Relaxed structures: Zr5Si3

In Zr5Si3, one Zr atom in 20 (8-fold site) was replaced by Nb or Ta. All runs used one cell of 32 atoms, in which the atoms and the lattice relaxed.

Zr5Si3 (P63/mcm), relaxed in HSE12:
{"group": "P6_3/mcm", "cell": {"a": 7.958, "c": 5.552}, "sites": [["Si", "6g", 0, 0.3894, 0.75], ["Zr", "4d", "1/3", "2/3", 0], ["Zr", "6g", 0, 0.2546, 0.25]]}

Nb substituting for Zr (8-fold site) in Zr5Si3 (P63/mcm), 1 in 20, relaxed in r2SCAN:
{"group": "P312", "cell": {"a": 7.975, "c": 11.104}, "sites": [["Nb", "1c", "1/3", "2/3", 0], ["Si", "6l", 0.0004, 0.389, 0.3742], ["Si", "6l", 0.0029, 0.392, 0.8787], ["Zr", "1d", "1/3", "2/3", 0.5], ["Zr", "1e", "2/3", "1/3", 0], ["Zr", "1f", "2/3", "1/3", 0.5], ["Zr", "2h", "1/3", "2/3", 0.2466], ["Zr", "2i", "2/3", "1/3", 0.249], ["Zr", "6l", 0.0001, 0.2547, 0.6255], ["Zr", "6l", 0.2544, 0.0001, 0.124]]}

Nb substituting for Zr (8-fold site) in Zr5Si3 (P63/mcm), 1 in 20, relaxed in PBEsol:
{"group": "P312", "cell": {"a": 7.912, "c": 10.981}, "sites": [["Nb", "1c", "1/3", "2/3", 0], ["Si", "6l", 0.0003, 0.3901, 0.3743], ["Si", "6l", 0.003, 0.3932, 0.8787], ["Zr", "1d", "1/3", "2/3", 0.5], ["Zr", "1e", "2/3", "1/3", 0], ["Zr", "1f", "2/3", "1/3", 0.5], ["Zr", "2h", "1/3", "2/3", 0.247], ["Zr", "2i", "2/3", "1/3", 0.249], ["Zr", "6l", 0.0002, 0.2536, 0.6255], ["Zr", "6l", 0.2533, 0.0001, 0.1242]]}

Nb substituting for Zr (8-fold site) in Zr5Si3 (P63/mcm), 1 in 20, relaxed in HSE12:
{"group": "P312", "cell": {"a": 7.938, "c": 11.063}, "sites": [["Nb", "1c", "1/3", "2/3", 0], ["Si", "6l", 0.0005, 0.3898, 0.3742], ["Si", "6l", 0.0027, 0.3924, 0.8785], ["Zr", "1d", "1/3", "2/3", 0.5], ["Zr", "1e", "2/3", "1/3", 0], ["Zr", "1f", "2/3", "1/3", 0.5], ["Zr", "2h", "1/3", "2/3", 0.2462], ["Zr", "2i", "2/3", "1/3", 0.2491], ["Zr", "6l", 0.2545, 0.0001, 0.124], ["Zr", "6l", 0.2546, 0, 0.6254]]}

Nb substituting for Zr (8-fold site) in Zr5Si3 (P63/mcm), 1 in 20, relaxed in HSE06:
{"group": "P312", "cell": {"a": 7.946, "c": 11.069}, "sites": [["Nb", "1c", "1/3", "2/3", 0], ["Si", "6l", 0.0005, 0.3896, 0.3742], ["Si", "6l", 0.0028, 0.3924, 0.8786], ["Zr", "1d", "1/3", "2/3", 0.5], ["Zr", "1e", "2/3", "1/3", 0], ["Zr", "1f", "2/3", "1/3", 0.5], ["Zr", "2h", "1/3", "2/3", 0.2463], ["Zr", "2i", "2/3", "1/3", 0.2491], ["Zr", "6l", 0, 0.2545, 0.6254], ["Zr", "6l", 0.2544, 0.0001, 0.124]]}

Ta substituting for Zr (8-fold site) in Zr5Si3 (P63/mcm), 1 in 20, relaxed in r2SCAN:
{"group": "P312", "cell": {"a": 7.97, "c": 11.103}, "sites": [["Si", "6l", 0.0001, 0.3889, 0.3743], ["Si", "6l", 0.0037, 0.393, 0.8792], ["Ta", "1c", "1/3", "2/3", 0], ["Zr", "1d", "1/3", "2/3", 0.5], ["Zr", "1e", "2/3", "1/3", 0], ["Zr", "1f", "2/3", "1/3", 0.5], ["Zr", "2h", "1/3", "2/3", 0.2474], ["Zr", "2i", "2/3", "1/3", 0.2488], ["Zr", "6l", 0.0002, 0.2547, 0.6258], ["Zr", "6l", 0.2544, 0.0002, 0.1239]]}

Ta substituting for Zr (8-fold site) in Zr5Si3 (P63/mcm), 1 in 20, relaxed in PBEsol:
{"group": "P312", "cell": {"a": 7.909, "c": 10.983}, "sites": [["Si", "6l", 0, 0.3899, 0.3744], ["Si", "6l", 0.0037, 0.3939, 0.879], ["Ta", "1c", "1/3", "2/3", 0], ["Zr", "1d", "1/3", "2/3", 0.5], ["Zr", "1e", "2/3", "1/3", 0], ["Zr", "1f", "2/3", "1/3", 0.5], ["Zr", "2h", "1/3", "2/3", 0.248], ["Zr", "2i", "2/3", "1/3", 0.2488], ["Zr", "6l", 0.0003, 0.2536, 0.6257], ["Zr", "6l", 0.2533, 0.0002, 0.1241]]}

Ta substituting for Zr (8-fold site) in Zr5Si3 (P63/mcm), 1 in 20, relaxed in HSE12:
{"group": "P312", "cell": {"a": 7.935, "c": 11.064}, "sites": [["Si", "6l", 0.0002, 0.3896, 0.3743], ["Si", "6l", 0.0034, 0.3931, 0.8788], ["Ta", "1c", "1/3", "2/3", 0], ["Zr", "1d", "1/3", "2/3", 0.5], ["Zr", "1e", "2/3", "1/3", 0], ["Zr", "1f", "2/3", "1/3", 0.5], ["Zr", "2h", "1/3", "2/3", 0.2473], ["Zr", "2i", "2/3", "1/3", 0.2489], ["Zr", "6l", 0, 0.2545, 0.6258], ["Zr", "6l", 0.2545, 0.0002, 0.1239]]}

Ta substituting for Zr (8-fold site) in Zr5Si3 (P63/mcm), 1 in 20, relaxed in HSE06:
{"group": "P312", "cell": {"a": 7.943, "c": 11.071}, "sites": [["Si", "6l", 0.0002, 0.3895, 0.3743], ["Si", "6l", 0.0034, 0.393, 0.8788], ["Ta", "1c", "1/3", "2/3", 0], ["Zr", "1d", "1/3", "2/3", 0.5], ["Zr", "1e", "2/3", "1/3", 0], ["Zr", "1f", "2/3", "1/3", 0.5], ["Zr", "2h", "1/3", "2/3", 0.2474], ["Zr", "2i", "2/3", "1/3", 0.2489], ["Zr", "6l", 0.0001, 0.2545, 0.6258], ["Zr", "6l", 0.2545, 0.0002, 0.1239]]}
